Relaxed structures: MgMnAu2

In MgMnAu2, every Mg atom was replaced by Li, Ca, Cd or In. Each began in the structure of MgMnAu2, and the atoms and the lattice relaxed within its symmetry.

MgMnAu2 (Fm-3m), spin-polarized, relaxed in WC (GPAW):
{"group": "Fm-3m", "cell": {"a": 6.417}, "sites": [["Au", "8c", 0.25, 0.25, 0.25], ["Mg", "4a", 0, 0, 0], ["Mn", "4b", 0, 0, 0.5]]}

MgMnAu2 (Fm-3m), spin-polarized, relaxed in TM (VASP):
{"group": "Fm-3m", "cell": {"a": 6.401}, "sites": [["Au", "8c", 0.25, 0.25, 0.25], ["Mg", "4a", 0, 0, 0], ["Mn", "4b", 0, 0, 0.5]]}

LiMnAu2 (Fm-3m), spin-polarized, relaxed in WC (GPAW):
{"group": "Fm-3m", "cell": {"a": 6.264}, "sites": [["Au", "8c", 0.25, 0.25, 0.25], ["Li", "4a", 0, 0, 0], ["Mn", "4b", 0, 0, 0.5]]}

LiMnAu2 (Fm-3m), spin-polarized, relaxed in r2SCAN (VASP):
{"group": "Fm-3m", "cell": {"a": 6.322}, "sites": [["Au", "8c", 0.25, 0.25, 0.25], ["Li", "4a", 0, 0, 0], ["Mn", "4b", 0, 0, 0.5]]}

LiMnAu2 (Fm-3m), spin-polarized, relaxed in TM (VASP):
{"group": "Fm-3m", "cell": {"a": 6.232}, "sites": [["Au", "8c", 0.25, 0.25, 0.25], ["Li", "4a", 0, 0, 0], ["Mn", "4b", 0, 0, 0.5]]}

CaMnAu2 (Fm-3m), spin-polarized, unstable to distortion according to a learned potential, relaxed in WC (GPAW):
{"group": "Fm-3m", "cell": {"a": 6.753}, "sites": [["Au", "8c", 0.25, 0.25, 0.25], ["Ca", "4a", 0, 0, 0], ["Mn", "4b", 0, 0, 0.5]]}

CaMnAu2 (Fm-3m), spin-polarized, unstable to distortion according to a learned potential, relaxed in r2SCAN (VASP):
{"group": "Fm-3m", "cell": {"a": 6.842}, "sites": [["Au", "8c", 0.25, 0.25, 0.25], ["Ca", "4a", 0, 0, 0], ["Mn", "4b", 0, 0, 0.5]]}

CaMnAu2 (Fm-3m), spin-polarized, unstable to distortion according to a learned potential, relaxed in TM (VASP):
{"group": "Fm-3m", "cell": {"a": 6.756}, "sites": [["Au", "8c", 0.25, 0.25, 0.25], ["Ca", "4a", 0, 0, 0], ["Mn", "4b", 0, 0, 0.5]]}

CdMnAu2 (Fm-3m), spin-polarized, unstable to distortion according to a learned potential, relaxed in WC (GPAW):
{"group": "Fm-3m", "cell": {"a": 6.495}, "sites": [["Au", "8c", 0.25, 0.25, 0.25], ["Cd", "4a", 0, 0, 0], ["Mn", "4b", 0, 0, 0.5]]}

CdMnAu2 (Fm-3m), spin-polarized, unstable to distortion according to a learned potential, relaxed in r2SCAN (VASP):
{"group": "Fm-3m", "cell": {"a": 6.573}, "sites": [["Au", "8c", 0.25, 0.25, 0.25], ["Cd", "4a", 0, 0, 0], ["Mn", "4b", 0, 0, 0.5]]}

CdMnAu2 (Fm-3m), spin-polarized, unstable to distortion according to a learned potential, relaxed in TM (VASP):
{"group": "Fm-3m", "cell": {"a": 6.492}, "sites": [["Au", "8c", 0.25, 0.25, 0.25], ["Cd", "4a", 0, 0, 0], ["Mn", "4b", 0, 0, 0.5]]}

InMnAu2 (Fm-3m), spin-polarized, relaxed in WC (GPAW):
{"group": "Fm-3m", "cell": {"a": 6.537}, "sites": [["Au", "8c", 0.25, 0.25, 0.25], ["In", "4a", 0, 0, 0], ["Mn", "4b", 0, 0, 0.5]]}

InMnAu2 (Fm-3m), spin-polarized, relaxed in r2SCAN (VASP):
{"group": "Fm-3m", "cell": {"a": 6.606}, "sites": [["Au", "8c", 0.25, 0.25, 0.25], ["In", "4a", 0, 0, 0], ["Mn", "4b", 0, 0, 0.5]]}

InMnAu2 (Fm-3m), spin-polarized, relaxed in TM (VASP):
{"group": "Fm-3m", "cell": {"a": 6.529}, "sites": [["Au", "8c", 0.25, 0.25, 0.25], ["In", "4a", 0, 0, 0], ["Mn", "4b", 0, 0, 0.5]]}

InMnAu2 (Fm-3m), held on the lattice of MgMnAu2, spin-polarized, relaxed in PBEsol (VASP):
{"group": "Fm-3m", "cell": {"a": 6.39}, "sites": [["Au", "8c", 0.25, 0.25, 0.25], ["In", "4a", 0, 0, 0], ["Mn", "4b", 0, 0, 0.5]]}

InMnAu2 (Fm-3m), held on the lattice of MgMnAu2, spin-polarized, relaxed in WC (GPAW):
{"group": "Fm-3m", "cell": {"a": 6.417}, "sites": [["Au", "8c", 0.25, 0.25, 0.25], ["In", "4a", 0, 0, 0], ["Mn", "4b", 0, 0, 0.5]]}

InMnAu2 (Fm-3m), held on the lattice of MgMnAu2, spin-polarized, relaxed in r2SCAN (VASP):
{"group": "Fm-3m", "cell": {"a": 6.467}, "sites": [["Au", "8c", 0.25, 0.25, 0.25], ["In", "4a", 0, 0, 0], ["Mn", "4b", 0, 0, 0.5]]}

InMnAu2 (Fm-3m), held on the lattice of MgMnAu2, spin-polarized, relaxed in TM (VASP):
{"group": "Fm-3m", "cell": {"a": 6.401}, "sites": [["Au", "8c", 0.25, 0.25, 0.25], ["In", "4a", 0, 0, 0], ["Mn", "4b", 0, 0, 0.5]]}
